Crystal record: CaZnAuAl (Cmc21)

This crystal was derived from CaMgAuAl (Cmc21) by replacing Mg by Zn.

Structure relaxed by r2SCAN in a DFT program. Relaxed separately: PBEsol and the machine-learned potential PET-OMat-S.

Computing times, on virtual CPUs of a shared AMD EPYC server
Method | k-points | One run
r2SCAN | 10×10×5 | 2.2 min on 1 CPU
PBEsol | 10×10×5 | 1.7 min on 1 CPU
r2SCAN+SOC | 10×10×5 | 2.4 min on 2 CPUs
HSE06 | 8×8×4 | 96 s on 6 CPUs
HSEsol | 8×8×4 | 1.8 min on 6 CPUs
PET-OMat-S | n/a | under 1 s on 1 CPU
One run is the wall time to compute the 8-atom cell from scratch, at fixed geometry with those k-points, plus any analysis of its bands, orbitals and charges, which differs between methods.

The resistivity is only the part that phonons cause in a perfect, ordered crystal, by the Boltzmann equation with harmonic phonons and no thermal expansion. In tests, half of 74 compounds measured 1.1 to 2 times r2SCAN's value, or 1.2 to 2.1 times PBEsol's, in part from their defects. A quarter measured more, carbides often several times as much, and a few about a third less than was computed. Spin-orbit coupling is left out, and can matter with Au: in tests with Ta, W, Re, Ir and Pt, leaving it out put the resistivity 4 to 36% low. The mean over directions is the inverse of the mean conductivity, and is near a polycrystal's value.

data_CaZnAuAl
_symmetry_space_group_name_H-M 'Cmc21'
_symmetry_Int_Tables_number 36
_cell_length_a 4.413
_cell_length_b 10.116
_cell_length_c 7.071
_cell_angle_alpha 90
_cell_angle_beta 90
_cell_angle_gamma 90
loop_
_atom_site_label
_atom_site_fract_x
_atom_site_fract_y
_atom_site_fract_z
Zn1 0 0.6294 0.3179
Al1 0 0.3574 0.1999
Ca1 0 0.0742 0.0066
Au1 0 0.2138 0.5127

Method | Formation energy (eV/atom) | Volume per atom (Å³) | Resistivity from phonons at 300 K (mean over directions), in μΩ cm | Bulk modulus (GPa)
r2SCAN | −0.552 | 19.73 | 19.1 | n/a
PBEsol | −0.526 | 19.29 | 17.5 | 73
PET-OMat-S | −0.523 | 20.16 | n/a | 64

It has no band gap in r2SCAN. It has none in HSE06 or HSEsol either.

At 0 K, r2SCAN finds no imaginary vibration in a supercell of 144 atoms.